Relaxed structures: In3AlO6

In In3AlO6, one Al atom in 4 was replaced by Zn or Pb. All runs used one cell of 40 atoms, in which the atoms and the lattice relaxed.

Pb substituting for Al in In3AlO6 (R3), 1 in 4, spin-polarized, relaxed in PBE (VASP):
{"group": "R3", "cell": {"a": 10.942, "c": 14.5}, "sites": [["Al", "9b", 0.1674, 0.8324, 0.4834], ["In", "3a", 0, 0, 0.3677], ["In", "3a", 0, 0, 0.644], ["In", "3a", 0, 0, 0.8572], ["In", "9b", 0.0096, 0.5071, 0.3606], ["In", "9b", 0.1658, 0.3351, 0.9728], ["In", "9b", 0.1712, 0.3448, 0.19], ["O", "9b", 0.001, 0.6837, 0.4223], ["O", "9b", 0.0051, 0.1858, 0.4197], ["O", "9b", 0.0066, 0.8526, 0.2534], ["O", "9b", 0.0214, 0.196, 0.0798], ["O", "9b", 0.03, 0.3388, 0.574], ["O", "9b", 0.0316, 0.8431, 0.5769], ["O", "9b", 0.1629, 0.6906, 0.579], ["O", "9b", 0.1666, 0.0236, 0.7514], ["Pb", "3a", 0, 0, 0.1407]]}
